Computed properties of In5C3As (P63mc)

In5C3As was built from Al5C3N (P63mc) by replacing Al by In, then replacing N by As.

Structure relaxed by r2SCAN in the program VASP. Relaxed separately: PBEsol (VASP) and the machine-learned potential SevenNet-0.

Computing times, on virtual CPUs of a shared Intel Xeon server
Method | k-points | One run
r2SCAN (VASP) | 9×9×1 | 3.3 min on 8 CPUs
PBEsol (VASP) | 9×9×1 | 2 min on 4 CPUs
revTPSS (VASP) | 9×9×1 | 23 min on 4 CPUs
HSE06 (VASP) | 8×8×1 | 33 min on 16 CPUs
SevenNet-0 | n/a | under 1 s on 1 CPU
One run is the wall time to compute the 18-atom cell from scratch, at fixed geometry with those k-points, plus any analysis of its bands, orbitals and charges, which differs between methods. HSE06 (VASP) takes its exact exchange from every second k-point along each axis.

The formation energy's elemental references include diamond-cubic C. Optical values are for the mean permittivity over polarisations, from direct transitions, broadened by 0.1 eV or more, and lack excitons, local fields and phonons. They have a k-mesh of their own (12×12×2), which can leave them a few per cent off. Free electrons have Gaussian fillings of 0.2 eV here, and an assumed damping of 0.1 eV. In tests on known metals, the reflectance of orange or red light was typically 5 points off, but up to 30 in coloured ones such as copper and gold. In tests on known crystals, the index and extinction at 193 nm were typically 0.1 off, and at times 0.6. The density of states is a broadened average over interpolated bands, and can be 20% or more from the value at the Fermi level itself.

The crystal is hexagonal, P63mc (No. 186), with a = 3.845 Å, c = 27.003 Å. Its sites are C 2a (0, 0, 0.0880), 2a (0, 0, 0.3539), 2b (2/3, 1/3, 0.4795); As 2b (1/3, 2/3, 0.2180); In 2a (0, 0, 0.4920), 2a (0, 0, 0.1709), 2b (1/3, 2/3, 0.0776), 2b (1/3, 2/3, 0.3144), 2b (2/3, 1/3, 0.3979).

Property | r2SCAN | PBEsol | SevenNet-0
Formation energy (eV/atom) | 0.660 | 0.796 | 0.760
Volume per atom (Å³) | 19.20 | 18.93 | 19.14
Reflectance at 589 nm (%) | 38.3 | 40.8 | n/a
Refractive index at 589 nm | 3.79 | 3.94 | n/a
Extinction coefficient at 193 nm | 2.17 | 2.35 | n/a
Density of states within 0.4 eV of E_F (states/eV per atom) | 0.11 | 0.15 | n/a

It has no band gap in r2SCAN. It has none in HSE06 either.

At 0 K, SevenNet-0 finds a vibration that is very soft or unstable. In r2SCAN it is unstable against its elements.